GaB3P4 (Cm)

GaB3P4 was built from GaAl3As4 (Cm; itself made from AlAs by substitution) by replacing As by P, then replacing Al by B.

The geometry is from r2SCAN (VASP, 520 eV cutoff) under symmetry constraints. Single-point runs followed with the hybrid PBE0 (VASP). Values from PBEsol (Quantum ESPRESSO) follow a separate relaxation.

Computing times, on virtual CPUs of a shared AMD EPYC server
Method | k-points | One run
r2SCAN (VASP) | 7×7×4 | not given
PBEsol (Quantum ESPRESSO) | 7×7×4 | 1.8 min on 6 CPUs
SCAN (GPAW) | 7×7×4 | not given
PBE0 (VASP) | 4×4×2 | not given
One run is the wall time to compute the 8-atom cell from scratch, at fixed geometry with those k-points, plus any analysis of its bands, orbitals and charges, which differs between methods.

The PBE0 k-mesh misses a band edge, which was reached by a step of 0.09 eV along the r2SCAN bands. The formation energy's elemental references include orthorhombic P.

The crystal is monoclinic (Cm). Its primitive cell in POSCAR format:
GaB3P4
1.0
-5.5866 -1.6744 -0.0175
-5.5866 1.6744 -0.0175
0.9978 0 -5.8036
B Ga P
3 1 4
Direct
0.0058 0.0058 0.0113
0.4962 0.4962 0.4897
0.7482 0.7482 0.2508
0.2517 0.2517 0.7517
0.931 0.931 0.3115
0.4586 0.4586 0.82
0.1845 0.1845 0.0905
0.6741 0.6741 0.5246

Ga has 4 P at 2.23 to 2.28 Å; B has 4 P at 1.93 to 2.08 Å.

Property | r2SCAN | PBE0 | PBEsol
Band gap (eV) | 0.64 | 1.89 | 0.26
Formation energy (eV/atom) | −0.316 | n/a | −0.262
Volume per atom (Å³) | 13.58 | n/a | 13.43
Harmonic-mean electron mass (m_e) | 0.326 | n/a | n/a
Harmonic-mean hole mass (m_e) | 0.27 | n/a | n/a

In r2SCAN the gap is indirect; the valence edge is mainly P p.

At 0 K, the machine-learned potential PET-MAD-S 1.6 finds no imaginary vibration in a supercell of 64 atoms.